Trigonal PbCdZrTe4 from first principles

PbCdZrTe4 was modelled from PbCdSnTe4 (R3m; itself made from MnBi2Te4 by substitution) by replacing Sn by Zr.

Structure relaxed by PBEsol in the program VASP. Relaxed separately: the machine-learned potential SevenNet-l3i5.

Computing times, on virtual CPUs of a shared server
Method | k-points | One run
PBEsol (VASP) | 10×10×10 | 4.5 min on 2 CPUs
LAK (VASP) | 10×10×10 | 14 min on 4 CPUs
SevenNet-l3i5 | n/a | under 1 s on 1 CPU
One run is the wall time to compute the 7-atom cell from scratch, at fixed geometry with those k-points, plus any analysis of its bands, orbitals and charges, which differs between methods.

A machine-learned potential finds that this structure, once disturbed, distorts and gains at least 24 meV per atom. The density of states is a broadened average over interpolated bands, and can be 20% or more from the value at the Fermi level itself.

The crystal is trigonal (R3m). Its primitive cell in extended XYZ format, in Å:
7
Lattice="0 -2.063 3.5731 0 -2.063 -3.5731 14.353 2.063 -1.191" pbc="T T T"
Cd 4.226 -2.063 1.191
Zr 10.276 0 -2.382
Te 8.612 -2.063 -1.191
Te 5.648 0 0
Te 2.067 -2.063 -1.191
Te 12.031 0 0
Pb 0.2 0 0

At 0 K, SevenNet-l3i5 finds a vibration that is very soft or unstable.

Property | Method and value
Formation energy (eV/atom) | PBEsol gives −0.451, SevenNet-l3i5 gives −0.490
Volume per atom (Å³) | PBEsol gives 30.23, SevenNet-l3i5 gives 33.53
Density of states at E_F (states/eV per atom) | PBEsol gives 0.35

It has no band gap in PBEsol, and the states at the Fermi level are mainly Zr d and Te p.